Relaxed structures: In4N3As

One point defect at a time was put into In4N3As: N vacancy (site 1 of 3); N vacancy (site 2 of 3). The perfect cell has 32 atoms. Its lattice was held, and the atoms relaxed.

In4N3As (P3m1), relaxed in vdW-DF3-opt2 (Quantum ESPRESSO):
{"group": "P3m1", "cell": {"a": 3.684, "c": 12.536}, "sites": [["As", "1b", "1/3", "2/3", 0.3216], ["In", "1b", "1/3", "2/3", 0.5385], ["In", "1b", "1/3", "2/3", 0.9833], ["In", "1c", "2/3", "1/3", 0.2062], ["In", "1c", "2/3", "1/3", 0.761], ["N", "1b", "1/3", "2/3", 0.8092], ["N", "1c", "2/3", "1/3", 0.0348], ["N", "1c", "2/3", "1/3", 0.5855]]}

In4N3As (P3m1), relaxed in r2SCAN+D3(BJ)-ATM (our DFT code):
{"group": "P3m1", "cell": {"a": 3.676, "c": 12.369}, "sites": [["As", "1c", "2/3", "1/3", 0.6797], ["In", "1a", 0, 0, 0.2393], ["In", "1a", 0, 0, 0.7908], ["In", "1c", "2/3", "1/3", 0.0156], ["In", "1c", "2/3", "1/3", 0.4634], ["N", "1a", 0, 0, 0.4158], ["N", "1a", 0, 0, 0.9645], ["N", "1c", "2/3", "1/3", 0.1908]]}

A neutral N vacancy (site 1 of 3) in In4N3As (P3m1), 32-atom cell, relaxed in r2SCAN (our DFT code):
{"group": "P3m1", "cell": {"a": 7.373, "c": 12.408}, "sites": [["As", "1b", "1/3", "2/3", 0.6817], ["As", "3d", 0.3359, 0.168, 0.6767], ["In", "1a", 0, 0, 0.2539], ["In", "1a", 0, 0, 0.7889], ["In", "1b", "1/3", "2/3", 0.0167], ["In", "1b", "1/3", "2/3", 0.4618], ["In", "3d", 0.0005, 0.5002, 0.2393], ["In", "3d", 0.3285, 0.1642, 0.4565], ["In", "3d", 0.3306, 0.1653, 0.0171], ["In", "3d", 0.5014, 0.0027, 0.7932], ["N", "1a", 0, 0, 0.962], ["N", "1b", "1/3", "2/3", 0.1908], ["N", "3d", 0.0001, 0.5, 0.9665], ["N", "3d", 0.0007, 0.5004, 0.4153], ["N", "3d", 0.3303, 0.1651, 0.1917]]}

A neutral N vacancy (site 1 of 3) in In4N3As (P3m1), 32-atom cell, relaxed in PBEsol (our DFT code):
{"group": "P3m1", "cell": {"a": 7.324, "c": 12.442}, "sites": [["As", "1b", "1/3", "2/3", 0.6805], ["As", "3d", 0.3358, 0.1679, 0.6749], ["In", "1a", 0, 0, 0.2522], ["In", "1a", 0, 0, 0.7908], ["In", "1b", "1/3", "2/3", 0.0178], ["In", "1b", "1/3", "2/3", 0.46], ["In", "3d", 0.0006, 0.5003, 0.24], ["In", "3d", 0.3227, 0.1613, 0.4541], ["In", "3d", 0.3309, 0.1654, 0.0179], ["In", "3d", 0.502, 0.0039, 0.7955], ["N", "1a", 0, 0, 0.9624], ["N", "1b", "1/3", "2/3", 0.1909], ["N", "3d", 0, 0.5, 0.9673], ["N", "3d", 0.0005, 0.5003, 0.4152], ["N", "3d", 0.3304, 0.1652, 0.1918]]}

A neutral N vacancy (site 1 of 3) in In4N3As (P3m1), 32-atom cell, relaxed in vdW-DF3-opt2 (Quantum ESPRESSO):
{"group": "P3m1", "cell": {"a": 7.369, "c": 12.536}, "sites": [["As", "1c", "2/3", "1/3", 0.6801], ["As", "3d", 0.1648, 0.3295, 0.6756], ["In", "1b", "1/3", "2/3", 0.2517], ["In", "1b", "1/3", "2/3", 0.7907], ["In", "1c", "2/3", "1/3", 0.0184], ["In", "1c", "2/3", "1/3", 0.4591], ["In", "3d", 0.168, 0.3361, 0.018], ["In", "3d", 0.1719, 0.3439, 0.4544], ["In", "3d", 0.3307, 0.1654, 0.7961], ["In", "3d", 0.3335, 0.1668, 0.2397], ["N", "1b", "1/3", "2/3", 0.9622], ["N", "1c", "2/3", "1/3", 0.191], ["N", "3d", 0.168, 0.3361, 0.1913], ["N", "3d", 0.3336, 0.1668, 0.9675], ["N", "3d", 0.3337, 0.1669, 0.4146]]}

A neutral N vacancy (site 1 of 3) in In4N3As (P3m1), 32-atom cell, relaxed in r2SCAN+D3(BJ)-ATM (our DFT code):
{"group": "P3m1", "cell": {"a": 7.352, "c": 12.369}, "sites": [["As", "1b", "1/3", "2/3", 0.6815], ["As", "3d", 0.3359, 0.168, 0.6761], ["In", "1a", 0, 0, 0.2547], ["In", "1a", 0, 0, 0.7887], ["In", "1b", "1/3", "2/3", 0.0166], ["In", "1b", "1/3", "2/3", 0.4621], ["In", "3d", 0.0005, 0.5002, 0.2394], ["In", "3d", 0.3275, 0.1638, 0.4563], ["In", "3d", 0.3305, 0.1653, 0.0171], ["In", "3d", 0.5015, 0.0031, 0.7931], ["N", "1a", 0, 0, 0.9619], ["N", "1b", "1/3", "2/3", 0.1909], ["N", "3d", 0.0007, 0.5003, 0.4156], ["N", "3d", 0.33, 0.165, 0.1919], ["N", "3d", 0.5, 0, 0.9666]]}

A neutral N vacancy (site 2 of 3) in In4N3As (P3m1), 32-atom cell, relaxed in r2SCAN (our DFT code):
{"group": "P3m1", "cell": {"a": 7.373, "c": 12.408}, "sites": [["As", "1a", 0, 0, 0.6787], ["As", "3d", 0.0029, 0.5015, 0.6793], ["In", "1a", 0, 0, 0.0379], ["In", "1a", 0, 0, 0.4612], ["In", "1c", "2/3", "1/3", 0.2382], ["In", "1c", "2/3", "1/3", 0.7907], ["In", "3d", 0.0003, 0.5001, 0.0162], ["In", "3d", 0.1652, 0.3305, 0.7943], ["In", "3d", 0.1657, 0.3313, 0.2348], ["In", "3d", 0.5001, 0.0002, 0.4597], ["N", "1c", "2/3", "1/3", 0.4153], ["N", "1c", "2/3", "1/3", 0.9636], ["N", "3d", 0.165, 0.33, 0.9665], ["N", "3d", 0.1663, 0.3327, 0.4126], ["N", "3d", 0.5002, 0.0004, 0.1912]]}

A neutral N vacancy (site 2 of 3) in In4N3As (P3m1), 32-atom cell, relaxed in PBEsol (our DFT code):
{"group": "P3m1", "cell": {"a": 7.324, "c": 12.442}, "sites": [["As", "1a", 0, 0, 0.6778], ["As", "3d", 0.0055, 0.5027, 0.6777], ["In", "1a", 0, 0, 0.0386], ["In", "1a", 0, 0, 0.4589], ["In", "1c", "2/3", "1/3", 0.2379], ["In", "1c", "2/3", "1/3", 0.7918], ["In", "3d", 0.0001, 0.5, 0.4579], ["In", "3d", 0.1641, 0.3283, 0.2345], ["In", "3d", 0.1652, 0.3304, 0.7973], ["In", "3d", 0.5, 0, 0.0171], ["N", "1c", "2/3", "1/3", 0.4146], ["N", "1c", "2/3", "1/3", 0.9633], ["N", "3d", 0.1646, 0.3292, 0.968], ["N", "3d", 0.1663, 0.3325, 0.4118], ["N", "3d", 0.5002, 0.0003, 0.191]]}

A neutral N vacancy (site 2 of 3) in In4N3As (P3m1), 32-atom cell, relaxed in vdW-DF3-opt2 (Quantum ESPRESSO):
{"group": "P3m1", "cell": {"a": 7.369, "c": 12.536}, "sites": [["As", "1a", 0, 0, 0.6779], ["As", "3d", 0.0049, 0.5024, 0.678], ["In", "1a", 0, 0, 0.0387], ["In", "1a", 0, 0, 0.459], ["In", "1c", "2/3", "1/3", 0.2377], ["In", "1c", "2/3", "1/3", 0.7925], ["In", "3d", 0.0002, 0.5001, 0.0172], ["In", "3d", 0.1642, 0.3285, 0.2346], ["In", "3d", 0.1652, 0.3303, 0.7974], ["In", "3d", 0.5, 0.0001, 0.4578], ["N", "1c", "2/3", "1/3", 0.4141], ["N", "1c", "2/3", "1/3", 0.9636], ["N", "3d", 0.1648, 0.3295, 0.9678], ["N", "3d", 0.1663, 0.3326, 0.4117], ["N", "3d", 0.5001, 0.0003, 0.1908]]}

A neutral N vacancy (site 2 of 3) in In4N3As (P3m1), 32-atom cell, relaxed in r2SCAN+D3(BJ)-ATM (our DFT code):
{"group": "P3m1", "cell": {"a": 7.352, "c": 12.369}, "sites": [["As", "1a", 0, 0, 0.6784], ["As", "3d", 0.0032, 0.5016, 0.6789], ["In", "1a", 0, 0, 0.0386], ["In", "1a", 0, 0, 0.4614], ["In", "1c", "2/3", "1/3", 0.2382], ["In", "1c", "2/3", "1/3", 0.7905], ["In", "3d", 0.0003, 0.5001, 0.0163], ["In", "3d", 0.1651, 0.3302, 0.2346], ["In", "3d", 0.1652, 0.3304, 0.7943], ["In", "3d", 0.5, 0.0001, 0.4596], ["N", "1c", "2/3", "1/3", 0.4155], ["N", "1c", "2/3", "1/3", 0.9635], ["N", "3d", 0.1648, 0.3296, 0.9667], ["N", "3d", 0.1662, 0.3325, 0.4126], ["N", "3d", 0.5002, 0.0003, 0.1914]]}
